Ti3Ga2 (R-3m)

This crystal was modelled from Ti3Al2 (R-3m) by replacing Al by Ga.

Our DFT code relaxed the cell in r2SCAN, with our DFT code's soft PAW datasets, plane waves to 500 eV, Gaussian smearing of 0.1 eV. That geometry also served for PBEsol+SOC (VASP). A copy was also relaxed with PBEsol (our DFT code) and the machine-learned potential PET-OMat-S.

Computing times, on virtual CPUs of a shared AMD EPYC server
Method | k-points | One run
r2SCAN (our DFT code) | 10×10×10 | 69 s on 1 CPU
PBEsol (our DFT code) | 10×10×10 | 43 s on 1 CPU
PBEsol+SOC (VASP) | 10×10×10 | not given
PET-OMat-S | n/a | under 1 s on 1 CPU
PBEsol+DMFT (w2dynamics) | 12×12×12 | not given
One run is the wall time to compute the 5-atom cell from scratch, at fixed geometry with those k-points, plus any analysis of its bands, orbitals and charges, which differs between methods. DMFT's k-points and times are for primitive cells, which can have fewer atoms, and one run covers its bands and all the iterations of its loop.

r2SCAN tends to overstate a metal's moments. The density of states is a broadened average over interpolated bands, and can be 20% or more from the value at the Fermi level itself. The spins were started parallel, and another order may lie lower.

Property | r2SCAN | PBEsol | PBEsol+SOC | PET-OMat-S
Formation energy (eV/atom) | −0.440 | −0.408 | n/a | −0.358
Spin moment per atom (μB) | 0.27 | 0.14 | 0.21 | n/a
Volume per atom (Å³) | 16.06 | 15.59 | n/a | 16.26
Bulk modulus (GPa) | n/a | 127 | n/a | 114
Density of states at E_F (states/eV per atom) | 0.57 | 0.91 | 0.84 | n/a
Shear modulus (GPa) | n/a | 50 | n/a | 39
Debye temperature from elasticity (K) | n/a | 385 | n/a | 341
Highest phonon at Γ (cm⁻¹) | 275 | 269 | n/a | 262

It has no band gap in r2SCAN, and the states at the Fermi level are mainly Ti d. The hybrid HSE03 in our DFT code has no result, as its electronic state failed the program's own checks. The hybrid HSE06 in our DFT code has no result, as its electronic state failed the program's own checks. Dynamical mean-field theory (PBEsol+DMFT in w2dynamics; U = 3.7 eV and J = 0.57 eV on Ti d) describes the paramagnet at 600 K. Such results depend on U and J. The paramagnet is a Fermi liquid. It has a mass enhancement of 1.3 and no large unscreened d moment.

At 0 K, r2SCAN finds no imaginary vibration at the zone centre.

data_Ti3Ga2
_symmetry_space_group_name_H-M 'R-3m'
_symmetry_Int_Tables_number 166
_cell_length_a 4.428
_cell_length_b 4.428
_cell_length_c 14.189
_cell_angle_alpha 90
_cell_angle_beta 90
_cell_angle_gamma 120
loop_
_atom_site_label
_atom_site_fract_x
_atom_site_fract_y
_atom_site_fract_z
Ga1 0 0 0.4077
Ti1 0 0 0
Ti2 0 0 0.2026